Tetragonal Cs3Na2Cl3IBr from first principles

Cs3Na2Cl3IBr was derived from Cs3Ag2Cl3Br2 (I4/mmm) by replacing 50% of the Br by I in an ordered pattern, then replacing Ag by Na.

The geometry is from HSE06 (VASP, 500 eV cutoff) under symmetry constraints. Single-point runs followed with SCAN+rVV10 (VASP). Values from r2SCAN (VASP) and the machine-learned potential PET-MAD-S 1.6 follow a separate relaxation.

Computing times, on virtual CPUs of a shared Intel Xeon server
Method | k-points | One run
HSE06 (VASP) | 3×3×3 | 6 min on 12 CPUs
r2SCAN (VASP) | 5×5×5 | 4.6 min on 6 CPUs
SCAN+rVV10 (VASP) | 5×5×5 | 14 min on 2 CPUs
r2SCAN+D4 (VASP) | 5×5×5 | 14 min on 2 CPUs
B1WC (VASP) | 3×3×3 | 1.8 min on 16 CPUs
PET-MAD-S 1.6 | n/a | under 1 s on 1 CPU
One run is the wall time to compute the 10-atom cell from scratch, at fixed geometry with those k-points, plus any analysis of its bands, orbitals and charges, which differs between methods. Semilocal runs correct the energies, forces and stresses of HSE06 (VASP) for a coarse k-mesh, and a single run's time leaves them out.

A machine-learned potential finds that this structure, once disturbed, distorts and gains at least 26 meV per atom. Spin-orbit coupling is left out of the properties listed below, though the crystal holds I. The formation energy's elemental references include the Br2 molecule and the I2 molecule. SCAN+rVV10 is the meta-GGA SCAN with nonlocal correlation for dispersion forces. SCAN+rVV10 typically makes a semiconductor's gap 0.8 eV too narrow. The HSE06 k-mesh is coarse, which can put its gap about 0.05 eV off.

The crystal is tetragonal (I-4m2). Its primitive cell in fractional coordinates:
a, b, c = 5.508, 5.508, 14.51 Å; α, β, γ = 100.94°, 79.06°, 90°
Cl 0.5 0.5 0
Cl 0.1187 0.8813 0.7627
Cl 0.8813 0.1187 0.2373
I 0.75 0.75 0.5
Br 0.25 0.25 0.5
Na 0.2121 0.7879 0.5758
Na 0.7879 0.2121 0.4242
Cs 0 0 0
Cs 0.3737 0.6263 0.2526
Cs 0.6263 0.3737 0.7474

Band gap (eV): HSE06 gives 4.35, r2SCAN gives 4.00, SCAN+rVV10 gives 3.75
Formation energy (eV/atom): HSE06 gives −1.825, r2SCAN gives −1.973, PET-MAD-S 1.6 gives −1.985
Volume per atom (Å³): HSE06 gives 42.41, r2SCAN gives 41.48, PET-MAD-S 1.6 gives 41.03
Harmonic-mean electron mass (m_e): r2SCAN gives 0.430
Harmonic-mean hole mass (m_e): r2SCAN gives 1.00

In HSE06 the gap is indirect; the conduction edge is mainly Cs s and Cl s.

At 0 K, PET-MAD-S 1.6 finds a vibration that is very soft or unstable.